Relaxed structures: In4Te2SeS

The Se and Te atoms of In4Te2SeS were arranged in different patterns on the sites that they share. All patterns used one cell of 16 atoms with 6 of these sites, and the atoms and the lattice relaxed.

In4Te2SeS (P3m1), P3m1 order with 25% unlike pairs, relaxed in PBE+D3(BJ) (VASP):
{"group": "P3m1", "cell": {"a": 4.149, "c": 16.948}, "sites": [["In", "1a", 0, 0, 0.166], ["In", "1a", 0, 0, 0.3298], ["In", "1c", "2/3", "1/3", 0.6722], ["In", "1c", "2/3", "1/3", 0.8379], ["S", "1a", 0, 0, 0.898], ["Se", "1a", 0, 0, 0.6], ["Te", "1c", "2/3", "1/3", 0.0782], ["Te", "1c", "2/3", "1/3", 0.4179]]}

In4Te2SeS (P3m1), P3m1 order with 12% unlike pairs, relaxed in PBE+D3(BJ) (VASP):
{"group": "P3m1", "cell": {"a": 4.148, "c": 33.837}, "sites": [["In", "1a", 0, 0, 0.0859], ["In", "1a", 0, 0, 0.1679], ["In", "1a", 0, 0, 0.5736], ["In", "1a", 0, 0, 0.6561], ["In", "1c", "2/3", "1/3", 0.3394], ["In", "1c", "2/3", "1/3", 0.4224], ["In", "1c", "2/3", "1/3", 0.8389], ["In", "1c", "2/3", "1/3", 0.9216], ["S", "1a", 0, 0, 0.4523], ["S", "1a", 0, 0, 0.9517], ["Se", "1a", 0, 0, 0.3032], ["Se", "1c", "2/3", "1/3", 0.5377], ["Te", "1a", 0, 0, 0.7947], ["Te", "1c", "2/3", "1/3", 0.0419], ["Te", "1c", "2/3", "1/3", 0.2121], ["Te", "1c", "2/3", "1/3", 0.7004]]}

In4Te2SeS (P3m1), P3m1 order with 0% unlike pairs, relaxed in PBE+D3(BJ) (VASP):
{"group": "P3m1", "cell": {"a": 4.148, "c": 16.882}, "sites": [["In", "1a", 0, 0, 0.6819], ["In", "1a", 0, 0, 0.8471], ["In", "1c", "2/3", "1/3", 0.1497], ["In", "1c", "2/3", "1/3", 0.3154], ["S", "1a", 0, 0, 0.0898], ["Se", "1c", "2/3", "1/3", 0.9191], ["Te", "1a", 0, 0, 0.4039], ["Te", "1c", "2/3", "1/3", 0.5931]]}
